Relaxed structures: Mo3Ag

In Mo3Ag, every Mo atom was replaced by V, W or Re. Each began in the structure of Mo3Ag, and the atoms and the lattice relaxed within its symmetry.

Mo3Ag (Cmmm), relaxed in vdW-DF3-opt1 (Quantum ESPRESSO):
{"group": "Cmmm", "cell": {"a": 3.194, "b": 4.347, "c": 9.112}, "sites": [["Ag", "2a", 0, 0, 0], ["Mo", "2d", 0, 0, 0.5], ["Mo", "4l", 0, 0.5, 0.26]]}

Mo3Ag (Cmmm), relaxed in SCAN (VASP):
{"group": "Cmmm", "cell": {"a": 3.192, "b": 4.355, "c": 9.133}, "sites": [["Ag", "2a", 0, 0, 0], ["Mo", "2d", 0, 0, 0.5], ["Mo", "4l", 0, 0.5, 0.2602]]}

Mo3Ag (Cmmm), relaxed in vdW-DF-cx (SIESTA):
{"group": "Cmmm", "cell": {"a": 3.189, "b": 4.354, "c": 9.109}, "sites": [["Ag", "2a", 0, 0, 0], ["Mo", "2d", 0, 0, 0.5], ["Mo", "4l", 0, 0.5, 0.2599]]}

V3Ag (Cmmm), relaxed in PBEsol (VASP):
{"group": "Cmmm", "cell": {"a": 3.054, "b": 4.213, "c": 8.646}, "sites": [["Ag", "2a", 0, 0, 0], ["V", "2d", 0, 0, 0.5], ["V", "4l", 0, 0.5, 0.2683]]}

V3Ag (Cmmm), relaxed in vdW-DF3-opt1 (Quantum ESPRESSO):
{"group": "Cmmm", "cell": {"a": 3.054, "b": 4.233, "c": 8.654}, "sites": [["Ag", "2a", 0, 0, 0], ["V", "2d", 0, 0, 0.5], ["V", "4l", 0, 0.5, 0.2692]]}

V3Ag (Cmmm), relaxed in LDA (GPAW):
{"group": "Cmmm", "cell": {"a": 3.028, "b": 4.166, "c": 8.559}, "sites": [["Ag", "2a", 0, 0, 0], ["V", "2d", 0, 0, 0.5], ["V", "4l", 0, 0.5, 0.2679]]}

V3Ag (Cmmm), relaxed in SCAN (VASP):
{"group": "Cmmm", "cell": {"a": 3.082, "b": 4.192, "c": 8.714}, "sites": [["Ag", "2a", 0, 0, 0], ["V", "2d", 0, 0, 0.5], ["V", "4l", 0, 0.5, 0.267]]}

V3Ag (Cmmm), relaxed in vdW-DF-cx (SIESTA):
{"group": "Cmmm", "cell": {"a": 3.056, "b": 4.264, "c": 8.639}, "sites": [["Ag", "2a", 0, 0, 0], ["V", "2d", 0, 0, 0.5], ["V", "4l", 0, 0.5, 0.2689]]}

W3Ag (Cmmm), relaxed in r2SCAN (VASP):
{"group": "Cmmm", "cell": {"a": 3.19, "b": 4.427, "c": 9.201}, "sites": [["Ag", "2a", 0, 0, 0], ["W", "2d", 0, 0, 0.5], ["W", "4l", 0, 0.5, 0.2597]]}

W3Ag (Cmmm), relaxed in LDA (GPAW):
{"group": "Cmmm", "cell": {"a": 3.165, "b": 4.344, "c": 9.033}, "sites": [["Ag", "2a", 0, 0, 0], ["W", "2d", 0, 0, 0.5], ["W", "4l", 0, 0.5, 0.2578]]}

W3Ag (Cmmm), relaxed in vdW-DF-cx (SIESTA):
{"group": "Cmmm", "cell": {"a": 3.19, "b": 4.404, "c": 9.154}, "sites": [["Ag", "2a", 0, 0, 0], ["W", "2d", 0, 0, 0.5], ["W", "4l", 0, 0.5, 0.2584]]}

Re3Ag (Cmmm), unstable to distortion according to a learned potential, relaxed in PBEsol (VASP):
{"group": "Cmmm", "cell": {"a": 2.899, "b": 4.476, "c": 9.395}, "sites": [["Ag", "2a", 0, 0, 0], ["Re", "2d", 0, 0, 0.5], ["Re", "4l", 0, 0.5, 0.2642]]}

Re3Ag (Cmmm), unstable to distortion according to a learned potential, relaxed in LDA (GPAW):
{"group": "Cmmm", "cell": {"a": 2.87, "b": 4.452, "c": 9.332}, "sites": [["Ag", "2a", 0, 0, 0], ["Re", "2d", 0, 0, 0.5], ["Re", "4l", 0, 0.5, 0.2638]]}

Re3Ag (Cmmm), unstable to distortion according to a learned potential, relaxed in vdW-DF-cx (SIESTA):
{"group": "Cmmm", "cell": {"a": 2.916, "b": 4.486, "c": 9.392}, "sites": [["Ag", "2a", 0, 0, 0], ["Re", "2d", 0, 0, 0.5], ["Re", "4l", 0, 0.5, 0.2635]]}

V3Ag (Cmmm), held on the lattice of Mo3Ag, relaxed in r2SCAN (VASP):
{"group": "Cmmm", "cell": {"a": 3.201, "b": 4.375, "c": 9.165}, "sites": [["Ag", "2a", 0, 0, 0], ["V", "2d", 0, 0, 0.5], ["V", "4l", 0, 0.5, 0.276]]}

V3Ag (Cmmm), held on the lattice of Mo3Ag, relaxed in PBEsol (VASP):
{"group": "Cmmm", "cell": {"a": 3.185, "b": 4.329, "c": 9.075}, "sites": [["Ag", "2a", 0, 0, 0], ["V", "2d", 0, 0, 0.5], ["V", "4l", 0, 0.5, 0.2743]]}

V3Ag (Cmmm), held on the lattice of Mo3Ag, relaxed in LDA (GPAW):
{"group": "Cmmm", "cell": {"a": 3.162, "b": 4.289, "c": 8.993}, "sites": [["Ag", "2a", 0, 0, 0], ["V", "2d", 0, 0, 0.5], ["V", "4l", 0, 0.5, 0.2738]]}

V3Ag (Cmmm), held on the lattice of Mo3Ag, relaxed in vdW-DF-cx (SIESTA):
{"group": "Cmmm", "cell": {"a": 3.189, "b": 4.353, "c": 9.109}, "sites": [["Ag", "2a", 0, 0, 0], ["V", "2d", 0, 0, 0.5], ["V", "4l", 0, 0.5, 0.274]]}
